Relaxed structures: Si2GeSn

One point defect at a time was put into Si2GeSn: Ge vacancy; Sn interstitial. The perfect cell has 32 atoms. Its lattice was held, and the atoms relaxed.

A neutral Ge vacancy in Si2GeSn (Pmm2), 32-atom cell, relaxed in PBEsol (GPAW):
{"group": "Fmm2", "cell": {"a": 16.225, "b": 16.325, "c": 11.569}, "sites": [["Ge", "4a", 0, 0, 0.2594], ["Ge", "8b", 0.25, 0.25, 0.2638], ["Ge", "8c", 0, 0.2477, 0.7637], ["Ge", "8d", 0.2361, 0, 0.7603], ["Si", "8c", 0, 0.1199, 0.8705], ["Si", "8c", 0, 0.1252, 0.3753], ["Si", "16e", 0.1227, 0.125, 0.9864], ["Si", "16e", 0.1235, 0.1214, 0.4886], ["Si", "16e", 0.2486, 0.1237, 0.8791], ["Sn", "8d", 0.0943, 0, 0.6332], ["Sn", "8d", 0.1316, 0, 0.1223], ["Sn", "16e", 0.1244, 0.2484, 0.6209]]}

A neutral Sn interstitial in Si2GeSn (Pmm2), 32-atom cell, relaxed in PBEsol (GPAW):
33
Lattice="0 8.1124 5.7846 0 -8.1124 5.7846 8.1625 0 5.7846" pbc="T T T"
Sn 4.071 0.04 2.948
Sn 0.037 0.035 3.019
Si 2.001 -3.993 4.497
Si 2.071 0.073 4.537
Si 2.081 4.119 4.497
Si 1.983 2.1 5.739
Si 2.041 -1.964 5.763
Si 6.122 -1.52 6.033
Ge 0.071 -6.079 7.062
Ge 0.012 -1.986 7.101
Ge 4.01 2.034 7.062
Ge 4.036 -1.953 7.157
Ge 0.045 6.16 7.157
Sn 0.087 -4.019 8.697
Sn 4.116 -4.036 8.717
Sn 8.127 -4.036 8.717
Sn 0.01 0.04 8.732
Sn 3.995 4.093 8.697
Sn 4.044 0.035 8.804
Si 6.122 2.114 8.961
Si 6.122 -7.907 10.261
Si 6.122 -4.043 10.302
Si 2.01 0.073 10.322
Si 6.122 -0.144 10.375
Sn 6.122 4.412 10.535
Si 2.04 -1.964 11.547
Si 6.122 1.933 11.528
Si 2.098 2.1 11.524
Si 6.122 -5.992 11.613
Si 6.122 -2.116 11.617
Ge 4.07 -1.986 12.885
Ge 4.096 2.048 12.864
Ge 8.148 2.048 12.864
